Relaxed structures: MgY3Al2

Superlattices of MgY3Al2 and CdY3Al2 were built with (001) interfaces. Each has n planes of Mg and then n of Cd, and n was varied. Each stands free: its atoms and lattice relaxed, so the two kinds of layer share one in-plane lattice. The two pure crystals are given unstrained, in the same structure.

MgY3Al2 (P4/mmm), relaxed in r2SCAN+SOC:
{"group": "P4/mmm", "cell": {"a": 3.651, "c": 11.112}, "sites": [["Al", "2h", 0.5, 0.5, 0.1641], ["Mg", "1d", 0.5, 0.5, 0.5], ["Y", "1a", 0, 0, 0], ["Y", "2g", 0, 0, 0.3217]]}

MgY3Al2 (P4/mmm), relaxed in HISS:
{"group": "P4/mmm", "cell": {"a": 3.644, "c": 11.098}, "sites": [["Al", "2h", 0.5, 0.5, 0.1644], ["Mg", "1d", 0.5, 0.5, 0.5], ["Y", "1a", 0, 0, 0], ["Y", "2g", 0, 0, 0.322]]}

MgY3Al2 (P4/mmm), relaxed in HSE06:
{"group": "P4/mmm", "cell": {"a": 3.645, "c": 11.098}, "sites": [["Al", "2h", 0.5, 0.5, 0.1647], ["Mg", "1d", 0.5, 0.5, 0.5], ["Y", "1a", 0, 0, 0], ["Y", "2g", 0, 0, 0.3221]]}

MgCdY6Al4 (P4/mmm), 1 + 1 superlattice, relaxed in PBEsol (doubtful: differences from other cells or methods may come from unequal k-meshes, smearings or other settings):
{"group": "P4/mmm", "cell": {"a": 3.578, "c": 22.18}, "sites": [["Al", "2h", 0.5, 0.5, 0.1672], ["Al", "2h", 0.5, 0.5, 0.3307], ["Cd", "1c", 0.5, 0.5, 0], ["Mg", "1d", 0.5, 0.5, 0.5], ["Y", "2g", 0, 0, 0.0872], ["Y", "2g", 0, 0, 0.2487], ["Y", "2g", 0, 0, 0.4097]]}

MgCdY6Al4 (P4/mmm), 1 + 1 superlattice, relaxed in r2SCAN+SOC (doubtful: differences from other cells or methods may come from unequal k-meshes, smearings or other settings):
{"group": "P4/mmm", "cell": {"a": 3.624, "c": 22.358}, "sites": [["Al", "2h", 0.5, 0.5, 0.1673], ["Al", "2h", 0.5, 0.5, 0.331], ["Cd", "1c", 0.5, 0.5, 0], ["Mg", "1d", 0.5, 0.5, 0.5], ["Y", "2g", 0, 0, 0.0875], ["Y", "2g", 0, 0, 0.2489], ["Y", "2g", 0, 0, 0.4098]]}

MgCdY6Al4 (P4/mmm), 1 + 1 superlattice, relaxed in HISS (doubtful: differences from other cells or methods may come from unequal k-meshes, smearings or other settings):
{"group": "P4/mmm", "cell": {"a": 3.62, "c": 22.337}, "sites": [["Al", "2h", 0.5, 0.5, 0.1681], ["Al", "2h", 0.5, 0.5, 0.3313], ["Cd", "1c", 0.5, 0.5, 0], ["Mg", "1d", 0.5, 0.5, 0.5], ["Y", "2g", 0, 0, 0.0884], ["Y", "2g", 0, 0, 0.2494], ["Y", "2g", 0, 0, 0.41]]}

MgCdY6Al4 (P4/mmm), 1 + 1 superlattice, relaxed in HSE06 (doubtful: differences from other cells or methods may come from unequal k-meshes, smearings or other settings):
{"group": "P4/mmm", "cell": {"a": 3.622, "c": 22.349}, "sites": [["Al", "2h", 0.5, 0.5, 0.168], ["Al", "2h", 0.5, 0.5, 0.3316], ["Cd", "1c", 0.5, 0.5, 0], ["Mg", "1d", 0.5, 0.5, 0.5], ["Y", "2g", 0, 0, 0.0884], ["Y", "2g", 0, 0, 0.2494], ["Y", "2g", 0, 0, 0.4101]]}

MgCdY6Al4 (P4/mmm), 2 + 2 superlattice, relaxed in r2SCAN (doubtful: differences from other cells or methods may come from unequal k-meshes, smearings or other settings):
{"group": "P4/mmm", "cell": {"a": 3.625, "c": 44.701}, "sites": [["Al", "2h", 0.5, 0.5, 0.0408], ["Al", "2h", 0.5, 0.5, 0.2081], ["Al", "2h", 0.5, 0.5, 0.2899], ["Al", "2h", 0.5, 0.5, 0.459], ["Cd", "2h", 0.5, 0.5, 0.1244], ["Mg", "2h", 0.5, 0.5, 0.3744], ["Y", "1a", 0, 0, 0], ["Y", "1b", 0, 0, 0.5], ["Y", "2g", 0, 0, 0.0807], ["Y", "2g", 0, 0, 0.1682], ["Y", "2g", 0, 0, 0.2489], ["Y", "2g", 0, 0, 0.3293], ["Y", "2g", 0, 0, 0.4196]]}

MgCdY6Al4 (P4/mmm), 2 + 2 superlattice, relaxed in PBEsol (doubtful: differences from other cells or methods may come from unequal k-meshes, smearings or other settings):
{"group": "P4/mmm", "cell": {"a": 3.579, "c": 44.334}, "sites": [["Al", "2h", 0.5, 0.5, 0.0408], ["Al", "2h", 0.5, 0.5, 0.208], ["Al", "2h", 0.5, 0.5, 0.2898], ["Al", "2h", 0.5, 0.5, 0.459], ["Cd", "2h", 0.5, 0.5, 0.1243], ["Mg", "2h", 0.5, 0.5, 0.3744], ["Y", "1a", 0, 0, 0], ["Y", "1b", 0, 0, 0.5], ["Y", "2g", 0, 0, 0.0808], ["Y", "2g", 0, 0, 0.168], ["Y", "2g", 0, 0, 0.2488], ["Y", "2g", 0, 0, 0.3292], ["Y", "2g", 0, 0, 0.4196]]}

MgCdY6Al4 (P4/mmm), 2 + 2 superlattice, relaxed in r2SCAN+SOC (doubtful: differences from other cells or methods may come from unequal k-meshes, smearings or other settings):
{"group": "P4/mmm", "cell": {"a": 3.625, "c": 44.693}, "sites": [["Al", "2h", 0.5, 0.5, 0.0408], ["Al", "2h", 0.5, 0.5, 0.2081], ["Al", "2h", 0.5, 0.5, 0.2899], ["Al", "2h", 0.5, 0.5, 0.4589], ["Cd", "2h", 0.5, 0.5, 0.1243], ["Mg", "2h", 0.5, 0.5, 0.3744], ["Y", "1a", 0, 0, 0], ["Y", "1b", 0, 0, 0.5], ["Y", "2g", 0, 0, 0.0807], ["Y", "2g", 0, 0, 0.1682], ["Y", "2g", 0, 0, 0.2488], ["Y", "2g", 0, 0, 0.3293], ["Y", "2g", 0, 0, 0.4195]]}

MgCdY6Al4 (P4/mmm), 2 + 2 superlattice, relaxed in HISS (doubtful: differences from other cells or methods may come from unequal k-meshes, smearings or other settings):
{"group": "P4/mmm", "cell": {"a": 3.62, "c": 44.658}, "sites": [["Al", "2h", 0.5, 0.5, 0.0406], ["Al", "2h", 0.5, 0.5, 0.2086], ["Al", "2h", 0.5, 0.5, 0.2902], ["Al", "2h", 0.5, 0.5, 0.459], ["Cd", "2h", 0.5, 0.5, 0.1245], ["Mg", "2h", 0.5, 0.5, 0.3745], ["Y", "1a", 0, 0, 0], ["Y", "1b", 0, 0, 0.5], ["Y", "2g", 0, 0, 0.0804], ["Y", "2g", 0, 0, 0.1687], ["Y", "2g", 0, 0, 0.2492], ["Y", "2g", 0, 0, 0.3295], ["Y", "2g", 0, 0, 0.4196]]}

MgCdY6Al4 (P4/mmm), 2 + 2 superlattice, relaxed in HSE06 (doubtful: differences from other cells or methods may come from unequal k-meshes, smearings or other settings):
{"group": "P4/mmm", "cell": {"a": 3.621, "c": 44.688}, "sites": [["Al", "2h", 0.5, 0.5, 0.0407], ["Al", "2h", 0.5, 0.5, 0.2085], ["Al", "2h", 0.5, 0.5, 0.2903], ["Al", "2h", 0.5, 0.5, 0.4589], ["Cd", "2h", 0.5, 0.5, 0.1245], ["Mg", "2h", 0.5, 0.5, 0.3746], ["Y", "1a", 0, 0, 0], ["Y", "1b", 0, 0, 0.5], ["Y", "2g", 0, 0, 0.0805], ["Y", "2g", 0, 0, 0.1688], ["Y", "2g", 0, 0, 0.2493], ["Y", "2g", 0, 0, 0.3296], ["Y", "2g", 0, 0, 0.4196]]}

CdY3Al2 (P4/mmm), relaxed in PBEsol:
{"group": "P4/mmm", "cell": {"a": 3.575, "c": 11.009}, "sites": [["Al", "2h", 0.5, 0.5, 0.1642], ["Cd", "1d", 0.5, 0.5, 0.5], ["Y", "1a", 0, 0, 0], ["Y", "2g", 0, 0, 0.3255]]}

CdY3Al2 (P4/mmm), relaxed in r2SCAN+SOC:
{"group": "P4/mmm", "cell": {"a": 3.619, "c": 11.114}, "sites": [["Al", "2h", 0.5, 0.5, 0.1645], ["Cd", "1d", 0.5, 0.5, 0.5], ["Y", "1a", 0, 0, 0], ["Y", "2g", 0, 0, 0.3254]]}

CdY3Al2 (P4/mmm), relaxed in HISS:
{"group": "P4/mmm", "cell": {"a": 3.618, "c": 11.099}, "sites": [["Al", "2h", 0.5, 0.5, 0.1636], ["Cd", "1d", 0.5, 0.5, 0.5], ["Y", "1a", 0, 0, 0], ["Y", "2g", 0, 0, 0.324]]}

CdY3Al2 (P4/mmm), relaxed in HSE06:
{"group": "P4/mmm", "cell": {"a": 3.62, "c": 11.109}, "sites": [["Al", "2h", 0.5, 0.5, 0.1639], ["Cd", "1d", 0.5, 0.5, 0.5], ["Y", "1a", 0, 0, 0], ["Y", "2g", 0, 0, 0.3241]]}
